Relaxed structures: Na2CdPb

One point defect at a time was put into Na2CdPb: Cd vacancy; Pb-on-Cd antisite; Pb vacancy. The perfect cell has 32 atoms. Its lattice was held, and the atoms relaxed.

A neutral Cd vacancy in Na2CdPb (F-43m), 32-atom cell, relaxed in PBEsol (VASP):
{"group": "F-43m", "cell": {"a": 14.688}, "sites": [["Cd", "4c", 0.25, 0.25, 0.25], ["Cd", "24f", 0, 0, 0.2494], ["Na", "4a", 0, 0, 0], ["Na", "4b", 0, 0, 0.5], ["Na", "16e", 0.1223, 0.1223, 0.3777], ["Na", "16e", 0.1413, 0.1413, 0.8587], ["Na", "24g", 0.0064, 0.25, 0.25], ["Pb", "16e", 0.1239, 0.1239, 0.1239], ["Pb", "16e", 0.1246, 0.1246, 0.6246]]}

A neutral Pb-on-Cd antisite in Na2CdPb (F-43m), 32-atom cell, relaxed in PBEsol (VASP):
{"group": "F-43m", "cell": {"a": 14.688}, "sites": [["Cd", "4c", 0.25, 0.25, 0.25], ["Cd", "24f", 0, 0, 0.2499], ["Na", "4a", 0, 0, 0], ["Na", "4b", 0, 0, 0.5], ["Na", "16e", 0.1226, 0.1226, 0.8774], ["Na", "16e", 0.1256, 0.1256, 0.3744], ["Na", "24g", 0.0019, 0.25, 0.75], ["Pb", "4d", 0.25, 0.25, 0.75], ["Pb", "16e", 0.12, 0.12, 0.62], ["Pb", "16e", 0.1252, 0.1252, 0.1252]]}

A neutral Pb vacancy in Na2CdPb (F-43m), 32-atom cell, relaxed in PBEsol (VASP):
{"group": "F-43m", "cell": {"a": 14.688}, "sites": [["Cd", "16e", 0.1263, 0.1263, 0.6263], ["Cd", "16e", 0.1279, 0.1279, 0.1279], ["Na", "4c", 0.25, 0.25, 0.25], ["Na", "4d", 0.25, 0.25, 0.75], ["Na", "16e", 0.104, 0.104, 0.896], ["Na", "16e", 0.1275, 0.1275, 0.3725], ["Na", "24f", 0, 0, 0.259], ["Pb", "4b", 0, 0, 0.5], ["Pb", "24g", 0.0043, 0.25, 0.75]]}
